Relaxed structures: C4H5IN2O

Hydrostatic pressure was applied to C4H5IN2O. The atoms and the lattice relaxed at each pressure.

C4H5IN2O (P-1), relaxed in r2SCAN+D3(BJ):
{"group": "P-1", "cell": {"a": 6.289, "b": 7.335, "c": 7.492, "alpha": 96.69, "beta": 98.16, "gamma": 113.54}, "sites": [["C", "2i", 0.128, 0.8141, 0.622], ["C", "2i", 0.2484, 0.905, 0.1391], ["C", "2i", 0.3783, 0.9079, 0.7186], ["C", "2i", 0.4539, 0.8977, 0.2397], ["H", "2i", 0.0033, 0.3795, 0.8854], ["H", "2i", 0.0197, 0.8619, 0.7012], ["H", "2i", 0.0578, 0.6499, 0.602], ["H", "2i", 0.0965, 0.222, 0.9938], ["H", "2i", 0.1103, 0.8589, 0.4888], ["I", "2i", 0.492, 0.6413, 0.2901], ["N", "2i", 0.0401, 0.7455, 0.0583], ["N", "2i", 0.2891, 0.0937, 0.1246], ["O", "2i", 0.4708, 0.7875, 0.7864]]}

C4H5IN2O (P-1), relaxed in rVV10:
{"group": "P-1", "cell": {"a": 6.241, "b": 7.302, "c": 7.489, "alpha": 96.75, "beta": 97.57, "gamma": 113.61}, "sites": [["C", "2i", 0.1214, 0.8103, 0.6178], ["C", "2i", 0.2494, 0.9049, 0.1405], ["C", "2i", 0.374, 0.9051, 0.715], ["C", "2i", 0.4572, 0.8984, 0.2414], ["H", "2i", 0.0045, 0.3848, 0.8855], ["H", "2i", 0.0094, 0.8567, 0.6975], ["H", "2i", 0.0506, 0.644, 0.5966], ["H", "2i", 0.0985, 0.2255, 0.9953], ["H", "2i", 0.1048, 0.8565, 0.484], ["I", "2i", 0.4968, 0.6374, 0.2896], ["N", "2i", 0.0405, 0.7422, 0.0576], ["N", "2i", 0.2877, 0.0957, 0.1269], ["O", "2i", 0.4675, 0.7817, 0.7822]]}

C4H5IN2O (P-1), at 2 GPa, relaxed in r2SCAN+D3(BJ):
{"group": "P-1", "cell": {"a": 6.243, "b": 7.001, "c": 7.152, "alpha": 97.02, "beta": 115.74, "gamma": 98.04}, "sites": [["C", "2i", 0.1022, 0.6192, 0.7922], ["C", "2i", 0.2497, 0.1442, 0.9105], ["C", "2i", 0.3606, 0.7168, 0.8899], ["C", "2i", 0.4618, 0.244, 0.9069], ["H", "2i", 0.0048, 0.6982, 0.8596], ["H", "2i", 0.0108, 0.8773, 0.3895], ["H", "2i", 0.0147, 0.6133, 0.6226], ["H", "2i", 0.0828, 0.4699, 0.8214], ["H", "2i", 0.109, 0.9896, 0.2299], ["I", "2i", 0.4993, 0.2926, 0.6451], ["N", "2i", 0.0313, 0.0652, 0.7413], ["N", "2i", 0.2959, 0.1278, 0.1062], ["O", "2i", 0.4527, 0.7863, 0.767]]}

C4H5IN2O (P-1), at 2 GPa, relaxed in rVV10:
{"group": "P-1", "cell": {"a": 6.24, "b": 7.021, "c": 7.157, "alpha": 76.37, "beta": 64.21, "gamma": 82.2}, "sites": [["C", "2i", 0.3085, 0.384, 0.7902], ["C", "2i", 0.3404, 0.8552, 0.9101], ["C", "2i", 0.4434, 0.2447, 0.0926], ["C", "2i", 0.4698, 0.2858, 0.8883], ["H", "2i", 0.1225, 0.9907, 0.7673], ["H", "2i", 0.1427, 0.3049, 0.8559], ["H", "2i", 0.2592, 0.5335, 0.8207], ["H", "2i", 0.3826, 0.8779, 0.6066], ["H", "2i", 0.3913, 0.3906, 0.6192], ["I", "2i", 0.1402, 0.292, 0.3575], ["N", "2i", 0.1872, 0.8708, 0.1069], ["N", "2i", 0.2932, 0.9363, 0.7387], ["O", "2i", 0.3122, 0.7832, 0.2371]]}

C4H5IN2O (P-1), at 4 GPa, relaxed in r2SCAN+D3(BJ):
{"group": "P-1", "cell": {"a": 6.231, "b": 6.759, "c": 6.992, "alpha": 74.57, "beta": 64.01, "gamma": 81.7}, "sites": [["C", "2i", 0.301, 0.3798, 0.7858], ["C", "2i", 0.3355, 0.8515, 0.9153], ["C", "2i", 0.447, 0.2477, 0.0879], ["C", "2i", 0.4684, 0.283, 0.8811], ["H", "2i", 0.1143, 0.9842, 0.7682], ["H", "2i", 0.1405, 0.2905, 0.8566], ["H", "2i", 0.2441, 0.5314, 0.8206], ["H", "2i", 0.3767, 0.8706, 0.6074], ["H", "2i", 0.3789, 0.3935, 0.6107], ["I", "2i", 0.147, 0.296, 0.3535], ["N", "2i", 0.1884, 0.8715, 0.1153], ["N", "2i", 0.2827, 0.9264, 0.742], ["O", "2i", 0.3174, 0.7887, 0.2448]]}

C4H5IN2O (P-1), at 8 GPa, relaxed in r2SCAN+D3(BJ):
{"group": "P-1", "cell": {"a": 6.163, "b": 6.476, "c": 6.743, "alpha": 73.93, "beta": 64.43, "gamma": 82.06}, "sites": [["C", "2i", 0.2919, 0.3853, 0.779], ["C", "2i", 0.3329, 0.8497, 0.9189], ["C", "2i", 0.4483, 0.2507, 0.0834], ["C", "2i", 0.4667, 0.2855, 0.8705], ["H", "2i", 0.1093, 0.9832, 0.7642], ["H", "2i", 0.1335, 0.2866, 0.8523], ["H", "2i", 0.2304, 0.538, 0.8247], ["H", "2i", 0.3625, 0.4103, 0.5972], ["H", "2i", 0.3746, 0.8671, 0.6009], ["I", "2i", 0.1451, 0.297, 0.3518], ["N", "2i", 0.1864, 0.8707, 0.1251], ["N", "2i", 0.2793, 0.9252, 0.7388], ["O", "2i", 0.319, 0.7884, 0.2595]]}

C4H5IN2O (P-1), at 8 GPa, relaxed in rVV10:
{"group": "P-1", "cell": {"a": 6.146, "b": 6.517, "c": 6.746, "alpha": 74.97, "beta": 64.96, "gamma": 82.77}, "sites": [["C", "2i", 0.291, 0.3911, 0.7807], ["C", "2i", 0.3348, 0.851, 0.9159], ["C", "2i", 0.4468, 0.2502, 0.0857], ["C", "2i", 0.4655, 0.2887, 0.8724], ["H", "2i", 0.1109, 0.986, 0.7611], ["H", "2i", 0.1319, 0.2929, 0.8469], ["H", "2i", 0.2286, 0.5413, 0.8325], ["H", "2i", 0.3636, 0.4204, 0.5982], ["H", "2i", 0.3752, 0.8692, 0.5964], ["I", "2i", 0.1415, 0.2953, 0.3555], ["N", "2i", 0.1853, 0.8699, 0.1227], ["N", "2i", 0.2832, 0.9308, 0.734], ["O", "2i", 0.3186, 0.7848, 0.26]]}
